Crystal record: BaZrGa2Pb2 (Amm2)

This crystal was modelled from CaZrGa2Pb2 (Amm2; itself made from TbSnGe by substitution) by replacing Ca by Ba.

We optimised the atoms and lattice with plane-wave PBE in VASP, keeping the symmetry. For comparison we relaxed it with the machine-learned potential PET-OMat-S.

Computing times, on virtual CPUs of a shared server
Method | k-points | One run
PBE (VASP) | 9×9×9 | 2.5 min on 4 CPUs
PET-OMat-S | n/a | under 1 s on 1 CPU
One run is the wall time to compute the 6-atom cell from scratch, at fixed geometry with those k-points, plus any analysis of its bands, orbitals and charges, which differs between methods.

A machine-learned potential finds that this structure, once disturbed, distorts and gains at least 9 meV per atom. The density of states is a broadened average over interpolated bands, and can be 20% or more from the value at the Fermi level itself.

The crystal is orthorhombic (Amm2). Its primitive cell in fractional coordinates:
a, b, c = 4.401, 4.401, 9.291 Å; α, β, γ = 103.7°, 90°, 90°
Ba 0.5 0.0969 0.1938
Ga 0 0.5098 0.0196
Ga 0.5 0.4271 0.8542
Zr 0 0.9101 0.8201
Pb 0 0.266 0.532
Pb 0.5 0.7901 0.5803

Property | Method and value
Formation energy (eV/atom) | PBE gives −0.242, PET-OMat-S gives −0.234
Volume per atom (Å³) | PBE gives 29.14, PET-OMat-S gives 29.07
Density of states at E_F (states/eV per atom) | PBE gives 0.55

It has no band gap in PBE.

At 0 K, PET-OMat-S finds almost no stiffness against one strain.